Relaxed structures: Hf2Si2SO7

In Hf2Si2SO7, every Hf atom was replaced by Zr or Sn. Each began in the structure of Hf2Si2SO7, and the atoms and the lattice relaxed within its symmetry.

Hf2Si2SO7 (Cm), relaxed in SCAN (GPAW):
{"group": "Cm", "cell": {"a": 9.254, "b": 6.553, "c": 6.086, "beta": 128.0}, "sites": [["Hf", "2a", 0.0245, 0.5, 0.2814], ["Hf", "2a", 0.4693, 0.5, 0.9789], ["O", "2a", 0.1866, 0.5, 0.7525], ["O", "2a", 0.3091, 0.5, 0.4905], ["O", "2a", 0.3511, 0, 0.4272], ["O", "4b", 0.0132, 0.3166, 0.952], ["O", "4b", 0.4802, 0.3167, 0.2862], ["S", "2a", 0.1903, 0, 0.8698], ["Si", "2a", 0.0092, 0.5, 0.7623], ["Si", "2a", 0.4729, 0.5, 0.4608]]}

Zr2Si2SO7 (Cm), relaxed in PBE (GPAW):
{"group": "Cm", "cell": {"a": 9.411, "b": 6.657, "c": 6.122, "beta": 127.12}, "sites": [["O", "2a", 0.1874, 0.5, 0.7552], ["O", "2a", 0.3096, 0.5, 0.4904], ["O", "2a", 0.3598, 0, 0.4311], ["O", "4b", 0.0104, 0.3175, 0.9495], ["O", "4b", 0.4812, 0.3179, 0.2872], ["S", "2a", 0.188, 0, 0.8698], ["Si", "2a", 0.0107, 0.5, 0.7632], ["Si", "2a", 0.4742, 0.5, 0.464], ["Zr", "2a", 0.0242, 0.5, 0.2803], ["Zr", "2a", 0.4627, 0.5, 0.9726]]}

Zr2Si2SO7 (Cm), relaxed in SCAN (GPAW):
{"group": "Cm", "cell": {"a": 9.303, "b": 6.594, "c": 6.101, "beta": 127.74}, "sites": [["O", "2a", 0.1863, 0.5, 0.7546], ["O", "2a", 0.31, 0.5, 0.4905], ["O", "2a", 0.3531, 0, 0.4301], ["O", "4b", 0.0132, 0.3171, 0.9512], ["O", "4b", 0.4792, 0.3172, 0.2861], ["S", "2a", 0.1901, 0, 0.8663], ["Si", "2a", 0.0097, 0.5, 0.7632], ["Si", "2a", 0.4725, 0.5, 0.4603], ["Zr", "2a", 0.025, 0.5, 0.2827], ["Zr", "2a", 0.4687, 0.5, 0.9779]]}

Sn2Si2SO7 (Cm), relaxed in PBE (GPAW):
{"group": "Cm", "cell": {"a": 9.194, "b": 6.793, "c": 6.185, "beta": 123.22}, "sites": [["O", "2a", 0.1024, 0.5, 0.5494], ["O", "2a", 0.2188, 0, 0.561], ["O", "2a", 0.2834, 0, 0.1715], ["O", "4b", 0.0163, 0.3234, 0.0753], ["O", "4b", 0.4969, 0.3207, 0.6925], ["S", "2a", 0.3356, 0.5, 0.1434], ["Si", "2a", 0.0366, 0, 0.5466], ["Si", "2a", 0.4786, 0, 0.2297], ["Sn", "2a", 0.0319, 0, 0.0059], ["Sn", "2a", 0.4862, 0, 0.7567]]}

Sn2Si2SO7 (Cm), relaxed in SCAN (GPAW):
{"group": "Cm", "cell": {"a": 9.084, "b": 6.639, "c": 6.149, "beta": 124.3}, "sites": [["O", "2a", 0.1079, 0.5, 0.5533], ["O", "2a", 0.2185, 0, 0.5625], ["O", "2a", 0.2843, 0, 0.1735], ["O", "4b", 0.016, 0.3215, 0.0758], ["O", "4b", 0.4957, 0.3191, 0.6913], ["S", "2a", 0.3317, 0.5, 0.1385], ["Si", "2a", 0.035, 0, 0.5458], ["Si", "2a", 0.4811, 0, 0.2315], ["Sn", "2a", 0.0294, 0, 0.0047], ["Sn", "2a", 0.4886, 0, 0.7561]]}
